Computed properties of Ag5PdSn2 (R3m)

This crystal was derived from Cu5NiSn2 (R3m; itself made from Cu3Sn by substitution) by replacing Cu by Ag, then replacing Ni by Pd.

We optimised the atoms and lattice with plane-wave PBEsol in our DFT code, keeping the symmetry. For comparison we relaxed it with the hybrid HSE06 (our DFT code) and the machine-learned potential PET-OMat-S.

Computing times, on virtual CPUs of a shared Intel Xeon server
Method | k-points | One run
PBEsol (our DFT code) | 9×9×9 | 2.2 min on 1 CPU
r2SCAN (VASP) | 9×9×9 | not given
MS-PBEl (VASP) | 9×9×9 | not given
HSE06 (our DFT code) | 7×7×7 | 2.6 min on 8 CPUs
RPA@r2SCAN (VASP) | n/a | not given
PET-OMat-S | n/a | under 1 s on 1 CPU
One run is the wall time to compute the 8-atom cell from scratch, at fixed geometry with those k-points, plus any analysis of its bands, orbitals and charges, which differs between methods. The RPA's time for a cell covers about twenty starts of its program, on the primitive cell and several k-meshes, which count as one run.

A machine-learned potential finds that this structure, once disturbed, distorts and gains at least 19 meV per atom. HSE06 tends to make a metal's bands too wide and its moments too large, so a GGA is often nearer to measurement. The density of states is a broadened average over interpolated bands, and can be 20% or more from the value at the Fermi level itself.

The crystal is trigonal (R3m). Its primitive cell in POSCAR format:
Ag5PdSn2
1.0
-4.6465 0 0
2.3232 -4.024 0
2.3232 1.3413 7.6032
Pd Ag Sn
1 5 2
Direct
0.2541 0.627 0.8811
0.499 0.7495 0.2485
0.2461 0.123 0.3691
0.7518 0.3759 0.1277
0.5011 0.2505 0.7516
0.7473 0.8736 0.6209
0.9921 0.9961 0.9882
0.0087 0.5043 0.513

Property | PBEsol | HSE06 | PET-OMat-S
Formation energy (eV/atom) | −0.106 | −0.130 | −0.092
Volume per atom (Å³) | 17.77 | 18.50 | 19.00
Density of states at E_F (states/eV per atom) | 0.30 | 0.24 | n/a

It has no band gap in PBEsol. It has none in HSE06 either.

At 0 K, PET-OMat-S finds almost no stiffness against one strain. The RPA's numerical error is about 5 meV per atom in a crystal with a clear gap and 15 in one without, or at times three times that, so it doesn't resolve smaller differences. In RPA@r2SCAN (VASP), at the PBEsol geometry and so with some strain energy, this crystal's formation energy from the elements is −0.084 eV/atom.